Computed properties of SrMg2CuIn (I4mm)

SrMg2CuIn was modelled from BaMg2AgIn (I4mm) by replacing Ag by Cu, then replacing Ba by Sr.

VASP relaxed the cell in PBEsol, with PBE PAW potentials (Mg, Cu, Sr_sv, In_d), a 520 eV cutoff, Gaussian smearing of 0.1 eV. That geometry also served for the hybrid HSE06 (VASP). A copy was also relaxed with the machine-learned potential MACE-MPA-0.

Computing times, on virtual CPUs of a shared Intel Xeon server
Method | k-points | One run
PBEsol (VASP) | 9×9×9 | 2.8 min on 1 CPU
r2SCAN (VASP) | 9×9×9 | 7.2 min on 2 CPUs
HSE06 (VASP) | 8×8×8 | 16 min on 16 CPUs
MACE-MPA-0 | n/a | under 1 s on 1 CPU
One run is the wall time to compute the 5-atom cell from scratch, at fixed geometry with those k-points, plus any analysis of its bands, orbitals and charges, which differs between methods. HSE06 (VASP) takes its exact exchange from every second k-point along each axis.

HSE06 tends to make a metal's bands too wide and its moments too large, so a GGA is often nearer to measurement. The density of states is a broadened average over interpolated bands, and can be 20% or more from the value at the Fermi level itself.

The crystal is tetragonal (I4mm). Its primitive cell in POSCAR format:
SrMg2CuIn
1.0
2.2319 -2.2319 -6.1349
2.2319 2.2319 -6.1349
4.4638 0 0
Mg Cu In Sr
2 1 1 1
Direct
0.2622 0.2622 0.2378
0.7622 0.7622 0.7378
0.3884 0.3884 0.6116
0.6015 0.6015 0.3985
0.9948 0.9948 0.0052

Property | Method and value
Formation energy (eV/atom) | PBEsol gives −0.167, MACE-MPA-0 gives −0.183
Volume per atom (Å³) | PBEsol gives 24.45, MACE-MPA-0 gives 25.60
Bulk modulus (GPa) | MACE-MPA-0 gives 34
Density of states within 0.4 eV of E_F (states/eV per atom) | PBEsol gives 0.60, HSE06 gives 0.49

It has no band gap in PBEsol. It has none in HSE06 either.

At 0 K, MACE-MPA-0 finds no imaginary vibration in a supercell of 40 atoms.